Crystal record: Ru2Cu7PtAl4 (Amm2)

This crystal was derived from CoCu4Al2 (I4mm; itself made from Cu by substitution) by replacing Co by Ru, then replacing 12.5% of the Cu by Pt in an ordered pattern.

Method
Structure relaxed by r2SCAN in our DFT code. Also run on that structure: the hybrid HSE06 (our DFT code). Relaxed separately: the machine-learned potential MACE-MPA-0.

Computing times, on virtual CPUs of a shared AMD EPYC server
Method | k-points | One run
r2SCAN (our DFT code) | 8×8×8 | 2.6 min on 2 CPUs
r2SCAN (VASP) | 8×8×8 | not given
r2SCAN+SOC (our DFT code) | 8×8×8 | 2.6 min on 6 CPUs
HSE06 (our DFT code) | 8×8×8 | 1.9 min on 16 CPUs
MACE-MPA-0 | n/a | under 1 s on 1 CPU
One run is the wall time to compute the 14-atom cell from scratch, at fixed geometry with those k-points, plus any analysis of its bands, orbitals and charges, which differs between methods.

HSE06 tends to make a metal's bands too wide and its moments too large, so a GGA is often nearer to measurement. The density of states is a broadened average over interpolated bands, and can be 20% or more from the value at the Fermi level itself.

Structure
The crystal is orthorhombic (Amm2). Its primitive cell in extended XYZ format, in Å:
14
Lattice="-2.7046 2.7046 0 -2.7037 -2.7037 0 1.3518 1.3518 12.5237" pbc="T T T"
Al 0 0 3.892
Al -2.704 0 3.816
Al -1.352 1.352 1.724
Al -1.352 -1.352 1.723
Ru 0 0 10.522
Ru -2.704 0 10.529
Pt 0 0 0.056
Cu -1.352 1.352 12.37
Cu -1.352 1.352 8.77
Cu -1.352 -1.352 8.756
Cu 0 0 7.187
Cu -2.704 0 7.192
Cu -1.352 1.352 5.568
Cu -1.352 -1.352 5.563

Properties
Method | Formation energy (eV/atom) | Volume per atom (Å³) | Bulk modulus (GPa) | Density of states within 0.4 eV of E_F (states/eV per atom)
r2SCAN | −0.021 | 13.08 | n/a | 0.62
HSE06 | n/a | n/a | n/a | 0.44
MACE-MPA-0 | −0.032 | 13.41 | 138 | n/a

It has no band gap in r2SCAN. It has none in HSE06 either.

Stability
At 0 K, PBEsol in our DFT code finds almost no stiffness against one strain. Its r2SCAN energy of mixing from RuCu4Al2 and RuPt4Al2 in the I4mm structure is −55 meV/atom.